Cd4HgS5 (P3m1)

The starting structure is that of Cd4HgSe5 (P3m1), with Se replaced by S.

PBEsol: plane-wave DFT (VASP), gave the structure
HSE06@PBE: hybrid DFT (GPAW), at the PBEsol geometry
PET-OMAD-S: machine-learned potential, relaxed for itself

Computing times, on virtual CPUs of a shared server
Method | k-points | One run
PBEsol (VASP) | 6×6×1 | not given
HSE06@PBE (GPAW) | 4×4×1 | 3.5 min on 8 CPUs
PET-OMAD-S | n/a | under 1 s on 1 CPU
One run is the wall time to compute the 20-atom cell from scratch, at fixed geometry with those k-points, plus any analysis of its bands, orbitals and charges, which differs between methods.

Spin-orbit coupling is left out of the properties listed below, though the crystal holds Hg. The formation energy's elemental references include the S8 molecule.

Method | Band gap (eV) | Formation energy (eV/atom) | Volume per atom (Å³) | Bulk modulus (GPa)
PBEsol | 0.49 | −0.529 | 24.96 | n/a
HSE06@PBE | 1.47 | n/a | n/a | n/a
PET-OMAD-S | n/a | −0.544 | 24.86 | 60

In PBEsol the gap is direct; the valence edge is mainly S p; the conduction edge is mainly S s, Hg s and Cd s.

At 0 K, PET-OMAD-S finds no imaginary vibration in a supercell of 80 atoms.

The crystal is trigonal (P3m1). Its primitive cell in fractional coordinates:
a, b, c = 4.138, 4.138, 33.657 Å; α, β, γ = 90°, 90°, 120°
S 0 0 0.026
S 0 0 0.2253
S 0 0 0.4247
S 0 0 0.6241
S 0 0 0.825
S 0.3333 0.6667 0.1256
S 0.3333 0.6667 0.325
S 0.3333 0.6667 0.5244
S 0.3333 0.6667 0.7236
S 0.3333 0.6667 0.9246
Cd 0 0 0.1013
Cd 0 0 0.3005
Cd 0 0 0.4999
Cd 0 0 0.6993
Cd 0 0 0.9003
Cd 0.3333 0.6667 0.2008
Cd 0.3333 0.6667 0.4002
Cd 0.3333 0.6667 0.5996
Hg 0.3333 0.6667 0.7993
Hg 0.3333 0.6667 0.0003